Relaxed structures: Ba3Ca3As2P4

One point defect at a time was put into Ba3Ca3As2P4: Ba vacancy; As interstitial; O interstitial. The perfect cell has 36 atoms. Its lattice was held, and the atoms relaxed.

A neutral Ba vacancy in Ba3Ca3As2P4 (P-62m), 36-atom cell, relaxed in r2SCAN:
35
Lattice="-8.0719 0 -6.2999 4.0359 6.9904 -6.2999 4.0359 -6.9904 -6.2999" pbc="T T T"
As 0.034 0 -17.665
As -0.021 0 -13.877
Ba -1.457 -2.681 -12.614
Ba 2.971 0 -12.559
Ba -1.457 2.681 -12.614
As -0.037 0 -11.31
P -4.033 -2.31 -10.635
P 4.043 -2.344 -10.561
P -4.033 2.31 -10.635
P 4.043 2.344 -10.561
P 0.018 -4.575 -10.467
P 0.018 4.575 -10.467
Ca -2.724 -4.879 -9.525
Ca 5.54 0 -9.454
Ca -2.724 4.879 -9.525
Ca 1.285 -2.179 -9.416
Ca -2.601 0 -9.403
Ca 1.285 2.179 -9.416
P -3.983 -2.427 -8.444
P -3.983 2.427 -8.444
P -0.034 -4.672 -8.26
P 4.04 -2.338 -8.33
P 4.04 2.338 -8.33
P -0.034 4.672 -8.26
As 0.002 0 -7.577
Ba 2.537 -4.415 -6.309
Ba -1.592 -2.522 -6.28
Ba 3.014 0 -6.316
Ba -1.592 2.522 -6.28
Ba 2.537 4.415 -6.309
As 0.015 0 -4.993
Ca -2.638 0 -3.199
Ca 1.299 -2.179 -3.112
Ca 1.299 2.179 -3.112
As 0.024 0 -1.285

A neutral Ba vacancy in Ba3Ca3As2P4 (P-62m), 36-atom cell, relaxed in PBEsol:
35
Lattice="-7.9812 0 -6.2031 3.9906 6.9119 -6.2031 3.9906 -6.9119 -6.2031" pbc="T T T"
As 0.029 0 -17.388
As -0.018 0 -13.672
Ba -1.432 -2.646 -12.419
Ba 2.934 0 -12.36
Ba -1.432 2.646 -12.419
As -0.042 0 -11.118
P -3.988 -2.278 -10.498
P -3.988 2.278 -10.498
P 3.998 -2.32 -10.415
P 3.998 2.32 -10.415
P 0.021 -4.518 -10.312
P 0.021 4.518 -10.312
Ca -2.693 -4.823 -9.382
Ca -2.693 4.823 -9.382
Ca 1.272 -2.153 -9.266
Ca -2.577 0 -9.26
Ca 5.48 0 -9.31
Ca 1.272 2.153 -9.266
P -3.934 -2.412 -8.308
P -3.934 2.412 -8.308
P 3.998 -2.312 -8.186
P 3.998 2.312 -8.186
P -0.042 -4.628 -8.108
P -0.042 4.628 -8.108
As -0.005 0 -7.471
Ba 2.508 -4.368 -6.215
Ba -1.575 -2.495 -6.182
Ba 2.975 0 -6.221
Ba -1.575 2.495 -6.182
Ba 2.508 4.368 -6.215
As 0.016 0 -4.901
Ca 1.289 -2.157 -3.067
Ca -2.607 0 -3.144
Ca 1.289 2.157 -3.067
As 0.014 0 -1.292

A neutral As interstitial in Ba3Ca3As2P4 (P-62m), 36-atom cell, relaxed in r2SCAN:
37
Lattice="-8.0719 0 -6.2999 4.0359 6.9904 -6.2999 4.0359 -6.9904 -6.2999" pbc="T T T"
As 0.052 0.09 -17.253
As 0.008 0.014 -13.885
As -3.175 -5.499 -12.744
Ba -1.491 -2.583 -12.556
Ba 2.934 0.042 -12.502
Ba -1.431 2.562 -12.502
As -0.009 -0.015 -11.246
P 0.013 -4.648 -10.527
P -4.032 -2.313 -10.527
P 4.088 -2.262 -10.499
P -4.003 2.409 -10.499
P 3.985 2.344 -10.407
P 0.037 4.623 -10.407
Ca 1.242 -2.149 -9.463
Ca -2.482 0.001 -9.463
Ca -2.753 -4.769 -9.379
Ca 1.247 2.16 -9.359
Ca 5.505 0.077 -9.298
Ca -2.686 4.806 -9.298
P -0.065 -4.604 -8.298
P -3.954 -2.358 -8.298
P 3.963 -2.205 -8.27
P -3.891 2.329 -8.27
P 4.008 2.349 -8.168
P 0.03 4.646 -8.168
As -0.015 -0.027 -7.791
Ba 2.248 -4.228 -6.233
Ba -1.393 -2.413 -6.18
Ba -4.786 -0.167 -6.233
Ba 2.796 0.052 -6.178
Ba -1.353 2.447 -6.178
Ba 2.611 4.522 -6.19
As 0.032 0.055 -4.27
Ca 1.39 -2.351 -3.025
Ca -2.731 0.028 -3.025
Ca 1.384 2.396 -2.967
As -0.077 -0.134 -1.736

A neutral As interstitial in Ba3Ca3As2P4 (P-62m), 36-atom cell, relaxed in PBEsol:
37
Lattice="-7.9812 0 -6.2031 3.9906 6.9119 -6.2031 3.9906 -6.9119 -6.2031" pbc="T T T"
As 0.029 0.05 -17.009
As 0.017 0.03 -13.727
As -3.06 -5.3 -12.458
Ba -1.451 -2.513 -12.373
Ba 2.894 0.051 -12.31
Ba -1.402 2.532 -12.31
As 0 -0.001 -11.001
P 0.01 -4.614 -10.402
P -4.001 -2.299 -10.402
P 4.031 -2.239 -10.359
P -3.955 2.372 -10.359
P 3.94 2.324 -10.252
P 0.042 4.574 -10.252
Ca -2.713 -4.7 -9.266
Ca 1.242 -2.17 -9.316
Ca -2.501 -0.009 -9.316
Ca 5.42 0.073 -9.158
Ca 1.25 2.165 -9.195
Ca -2.647 4.73 -9.158
P -0.073 -4.557 -8.174
P -3.91 -2.341 -8.174
P 3.917 -2.2 -8.126
P -3.864 2.292 -8.126
P 3.968 2.326 -8.015
P 0.031 4.599 -8.015
As -0.016 -0.027 -7.667
Ba 2.212 -4.228 -6.143
Ba -1.395 -2.416 -6.088
Ba -4.768 -0.198 -6.143
Ba 2.786 0.033 -6.087
Ba -1.364 2.429 -6.087
Ba 2.571 4.454 -6.099
As 0.023 0.04 -4.271
Ca 1.363 -2.299 -2.977
Ca -2.673 0.031 -2.977
Ca 1.362 2.358 -2.952
As -0.039 -0.068 -1.613

A neutral O interstitial in Ba3Ca3As2P4 (P-62m), 36-atom cell, relaxed in r2SCAN:
37
Lattice="-8.0719 0 -6.2999 4.0359 6.9904 -6.2999 4.0359 -6.9904 -6.2999" pbc="T T T"
As 0.015 -0.025 -17.618
As -0.101 -0.083 -13.935
Ba 2.945 0.029 -12.697
Ba -1.514 -2.626 -12.616
Ba -1.506 2.561 -12.625
As -0.03 -0.023 -11.343
P 0.094 -4.673 -10.557
P -4.04 -2.345 -10.586
P 4.038 -2.319 -10.611
P -4.045 2.316 -10.595
P 4.023 2.322 -10.595
P 0.007 4.632 -10.618
Ca 1.314 -2.128 -9.504
Ca -2.571 -0.007 -9.475
Ca 5.476 -0.018 -9.482
Ca 1.284 2.208 -9.494
Ca -2.769 4.751 -9.48
Ca -2.884 -4.797 -9.398
P 0.225 -4.662 -8.382
P 4.019 -2.367 -8.365
P -4.043 2.315 -8.351
P 4.029 2.322 -8.35
P -0.011 4.65 -8.373
P -4.099 -2.297 -8.347
O -1.322 -4.769 -7.787
As -0.006 0.011 -7.642
Ba -1.491 -2.61 -6.372
Ba 2.587 -4.42 -6.287
Ba -5.087 -0.012 -6.322
Ba 2.984 -0.012 -6.331
Ba -1.478 2.583 -6.339
Ba 2.539 4.402 -6.324
As 0.016 0.001 -5.045
Ca 1.256 -2.223 -3.181
Ca -2.493 -0.097 -3.202
Ca 1.272 2.204 -3.184
As 0.013 -0.011 -1.32

A neutral O interstitial in Ba3Ca3As2P4 (P-62m), 36-atom cell, relaxed in PBEsol:
37
Lattice="-7.9812 0 -6.2031 3.9906 6.9119 -6.2031 3.9906 -6.9119 -6.2031" pbc="T T T"
As 0.016 -0.027 -17.33
As -0.105 -0.088 -13.737
Ba 2.909 0.02 -12.504
Ba -1.498 -2.597 -12.422
Ba -1.487 2.528 -12.433
As -0.03 -0.025 -11.157
P 3.993 -2.291 -10.464
P 0.009 4.58 -10.472
P 0.097 -4.619 -10.409
P -3.993 -2.317 -10.435
P -3.998 2.29 -10.45
P 3.971 2.297 -10.45
Ca 1.3 -2.104 -9.358
Ca 1.271 2.182 -9.351
Ca -2.852 -4.738 -9.26
Ca -2.541 -0.005 -9.329
Ca 5.413 -0.017 -9.34
Ca -2.735 4.695 -9.336
P 0.23 -4.611 -8.236
P -4.057 -2.263 -8.201
P 3.971 -2.348 -8.223
P -3.998 2.289 -8.209
P 3.989 2.296 -8.208
P -0.009 4.592 -8.231
O -1.326 -4.716 -7.644
As -0.002 0.016 -7.539
Ba -1.472 -2.57 -6.275
Ba 2.563 -4.372 -6.185
Ba -5.035 -0.009 -6.224
Ba 2.95 -0.012 -6.235
Ba -1.461 2.551 -6.243
Ba 2.513 4.354 -6.228
As 0.02 0.005 -4.955
Ca -2.464 -0.098 -3.152
Ca 1.239 -2.196 -3.134
Ca 1.259 2.178 -3.136
As 0.01 -0.01 -1.311
